Relaxed structures: TaVO4

In TaVO4, the spins of the V atoms were started parallel, alternating in sign from one plane of V to the next, or absent. Indices refer to the conventional cell of the ordered crystal (Cmmm). On the tetragonal axes of the simpler crystal in which V and Ta aren't told apart, (001) is of the type {001}, (010) is of the type {110} and (110) is of the type {100}. The atoms, the lattice and the sizes of the moments relaxed in each state.

TaVO4 (Cmmm), spins ferromagnetic, relaxed in PBE (VASP):
{"group": "Cmmm", "cell": {"a": 6.617, "b": 6.742, "c": 3.036}, "sites": [["O", "4h", 0.1984, 0.5, 0.5], ["O", "4i", 0, 0.1956, 0], ["Ta", "2d", 0, 0, 0.5], ["V", "2b", 0, 0.5, 0]]}

TaVO4 (Cmmm), spins alternating (001) planes, relaxed in PBE (VASP):
{"group": "Cmmm", "cell": {"a": 6.604, "b": 6.708, "c": 3.053}, "sites": [["O", "4h", 0.1984, 0.5, 0.5], ["O", "4i", 0, 0.1959, 0], ["Ta", "2d", 0, 0, 0.5], ["V", "2b", 0, 0.5, 0]]}

TaVO4 (Cmmm), spins alternating (010) planes, relaxed in PBE (VASP):
{"group": "Cmmm", "cell": {"a": 6.615, "b": 6.756, "c": 3.036}, "sites": [["O", "4h", 0.1982, 0.5, 0.5], ["O", "4i", 0, 0.1947, 0], ["Ta", "2d", 0, 0, 0.5], ["V", "2b", 0, 0.5, 0]]}

TaVO4 (started in Cmmm), spins alternating (110) planes, relaxed in PBE (VASP):
{"group": "P2/m", "cell": {"a": 4.727, "b": 3.033, "c": 4.731, "beta": 91.11}, "sites": [["O", "2m", 0.1953, 0, 0.8057], ["O", "2n", 0.3006, 0.5, 0.3022], ["Ta", "1b", 0, 0.5, 0], ["V", "1g", 0.5, 0, 0.5]]}

TaVO4 (Cmmm), no spin, relaxed in PBE (VASP):
{"group": "Cmmm", "cell": {"a": 6.659, "b": 6.744, "c": 2.962}, "sites": [["O", "4h", 0.1976, 0.5, 0.5], ["O", "4i", 0, 0.2033, 0], ["Ta", "2d", 0, 0, 0.5], ["V", "2b", 0, 0.5, 0]]}
